Relaxed structures: Sc2Te3

Hydrostatic pressure was applied to Sc2Te3. The atoms and the lattice relaxed at each pressure.

Sc2Te3 (C2/c), relaxed in BEEF-vdW (VASP):
{"group": "C2/c", "cell": {"a": 7.289, "b": 12.514, "c": 7.172, "beta": 109.51}, "sites": [["Sc", "4e", 0, 0.2508, 0.75], ["Sc", "4e", 0, 0.4133, 0.25], ["Te", "4d", 0.25, 0.25, 0.5], ["Te", "8f", 0.2452, 0.4157, 0.0005]]}

Sc2Te3 (C2/c), at 2 GPa, relaxed in r2SCAN (our DFT code):
{"group": "C2/c", "cell": {"a": 7.118, "b": 12.269, "c": 7.042, "beta": 109.45}, "sites": [["Sc", "4e", 0, 0.2509, 0.75], ["Sc", "4e", 0, 0.4146, 0.25], ["Te", "4d", 0.25, 0.25, 0.5], ["Te", "8f", 0.2499, 0.417, 0.0008]]}

Sc2Te3 (C2/c), at 2 GPa, relaxed in PBEsol (our DFT code):
{"group": "C2/c", "cell": {"a": 6.973, "b": 12.063, "c": 6.912, "beta": 109.4}, "sites": [["Sc", "4e", 0, 0.2537, 0.75], ["Sc", "4e", 0, 0.4164, 0.25], ["Te", "4d", 0.25, 0.25, 0.5], ["Te", "8f", 0.241, 0.0807, 0.9977]]}

Sc2Te3 (C2/c), at 2 GPa, relaxed in BEEF-vdW (VASP):
{"group": "C2/c", "cell": {"a": 7.138, "b": 12.325, "c": 7.062, "beta": 109.37}, "sites": [["Sc", "4e", 0, 0.2529, 0.75], ["Sc", "4e", 0, 0.4151, 0.25], ["Te", "4d", 0.25, 0.25, 0.5], ["Te", "8f", 0.2469, 0.0822, 0.9988]]}

Sc2Te3 (C2/c), at 2 GPa, relaxed in HSE06 (our DFT code):
{"group": "C2/c", "cell": {"a": 7.099, "b": 12.235, "c": 7.017, "beta": 109.41}, "sites": [["Sc", "4e", 0, 0.2511, 0.75], ["Sc", "4e", 0, 0.4145, 0.25], ["Te", "4d", 0.25, 0.25, 0.5], ["Te", "8f", 0.2498, 0.0829, 0.9991]]}

Sc2Te3 (C2/c), at 4 GPa, relaxed in r2SCAN (our DFT code):
{"group": "C2/c", "cell": {"a": 7.011, "b": 12.13, "c": 6.962, "beta": 109.37}, "sites": [["Sc", "4e", 0, 0.2525, 0.75], ["Sc", "4e", 0, 0.4157, 0.25], ["Te", "4d", 0.25, 0.25, 0.5], ["Te", "8f", 0.2444, 0.0815, 0.9986]]}

Sc2Te3 (C2/c), at 4 GPa, relaxed in PBEsol (our DFT code):
{"group": "C2/c", "cell": {"a": 6.875, "b": 11.927, "c": 6.834, "beta": 109.34}, "sites": [["Sc", "4e", 0, 0.2554, 0.25], ["Sc", "4e", 0, 0.4173, 0.75], ["Te", "4c", 0.25, 0.25, 0], ["Te", "8f", 0.2353, 0.0793, 0.497]]}

Sc2Te3 (C2/c), at 4 GPa, relaxed in BEEF-vdW (VASP):
{"group": "C2/c", "cell": {"a": 7.023, "b": 12.166, "c": 6.972, "beta": 109.29}, "sites": [["Sc", "4e", 0, 0.2545, 0.25], ["Sc", "4e", 0, 0.4163, 0.75], ["Te", "4c", 0.25, 0.25, 0], ["Te", "8f", 0.2407, 0.0806, 0.4982]]}

Sc2Te3 (C2/c), at 4 GPa, relaxed in HSE06 (our DFT code):
{"group": "C2/c", "cell": {"a": 6.991, "b": 12.097, "c": 6.94, "beta": 109.35}, "sites": [["Sc", "4e", 0, 0.253, 0.75], ["Sc", "4e", 0, 0.4157, 0.25], ["Te", "4d", 0.25, 0.25, 0.5], ["Te", "8f", 0.2438, 0.0814, 0.9982]]}

Sc2Te3 (C2/c), at 6 GPa, relaxed in r2SCAN (our DFT code):
{"group": "C2/c", "cell": {"a": 6.923, "b": 12.007, "c": 6.892, "beta": 109.31}, "sites": [["Sc", "4e", 0, 0.2539, 0.25], ["Sc", "4e", 0, 0.4165, 0.75], ["Te", "4c", 0.25, 0.25, 0], ["Te", "8f", 0.2397, 0.0803, 0.498]]}

Sc2Te3 (C2/c), at 6 GPa, relaxed in PBEsol (our DFT code):
{"group": "C2/c", "cell": {"a": 6.801, "b": 11.807, "c": 6.763, "beta": 109.29}, "sites": [["Sc", "4e", 0, 0.2569, 0.25], ["Sc", "4e", 0, 0.418, 0.75], ["Te", "4c", 0.25, 0.25, 0], ["Te", "8f", 0.2307, 0.0782, 0.4963]]}

Sc2Te3 (C2/c), at 6 GPa, relaxed in BEEF-vdW (VASP):
{"group": "C2/c", "cell": {"a": 6.936, "b": 12.032, "c": 6.895, "beta": 109.25}, "sites": [["Sc", "4e", 0, 0.2559, 0.25], ["Sc", "4e", 0, 0.4171, 0.75], ["Te", "4c", 0.25, 0.25, 0], ["Te", "8f", 0.2361, 0.0795, 0.4975]]}

Sc2Te3 (C2/c), at 6 GPa, relaxed in HSE06 (our DFT code):
{"group": "C2/c", "cell": {"a": 6.904, "b": 11.976, "c": 6.87, "beta": 109.31}, "sites": [["Sc", "4e", 0, 0.2545, 0.25], ["Sc", "4e", 0, 0.4165, 0.75], ["Te", "4c", 0.25, 0.25, 0], ["Te", "8f", 0.2389, 0.0801, 0.4974]]}
